Computed properties of Sc2AgZn (Cmcm)

The starting structure is a calculated one from the Open Quantum Materials Database.

Method
r2SCAN: meta-GGA DFT, gave the structure
HSE06: hybrid DFT, relaxed for itself
PBEsol: plane-wave DFT, relaxed for itself

Computing times, on virtual CPUs of a shared AMD EPYC server
Method | k-points | One run
r2SCAN | 7×7×8 | 58 s on 1 CPU
PBEsol | 7×7×8 | 47 s on 1 CPU
r2SCAN+D3(BJ)-ATM | 7×7×8 | 69 s on 1 CPU
HSE06 | 6×6×7 | 75 s on 6 CPUs
HISS | 6×6×7 | 81 s on 6 CPUs
One run is the wall time to compute the 8-atom cell from scratch, at fixed geometry with those k-points, plus any analysis of its bands, orbitals and charges, which differs between methods.

The resistivity is only the part that phonons cause in a perfect, ordered crystal, by the Boltzmann equation with harmonic phonons and no thermal expansion. In tests, half of 74 compounds measured 1.1 to 2 times r2SCAN's value, or 1.2 to 2.1 times PBEsol's, in part from their defects. A quarter measured more, carbides often several times as much, and a few about a third less than was computed. The mean over directions is the inverse of the mean conductivity, and is near a polycrystal's value. HSE06 tends to make a metal's bands too wide and its moments too large, so a GGA is often nearer to measurement.

Structure
The crystal is orthorhombic (Cmcm). Its primitive cell in POSCAR format:
Sc2AgZn
1.0
3.3557 -4.8049 0
3.3557 4.8049 0
0 0 4.7721
Sc Zn Ag
4 2 2
Direct
0.1269 0.3667 0.75
0.8731 0.6333 0.25
0.3667 0.1269 0.25
0.6333 0.8731 0.75
0.1343 0.8657 0.75
0.8657 0.1343 0.25
0.6379 0.3621 0.75
0.3621 0.6379 0.25

Properties
Method | Formation energy (eV/atom) | Volume per atom (Å³) | Resistivity from phonons at 300 K (mean over directions), in μΩ cm | Bulk modulus (GPa)
r2SCAN | −0.350 | 19.24 | 34.0 | n/a
HSE06 | −0.346 | 19.60 | n/a | n/a
PBEsol | −0.341 | 18.70 | 38.4 | 86

It has no band gap in r2SCAN, and the states at the Fermi level are mainly Sc d. It has none in HSE06 or HISS either.

Stability
At 0 K, r2SCAN finds no imaginary vibration in a supercell of 96 atoms.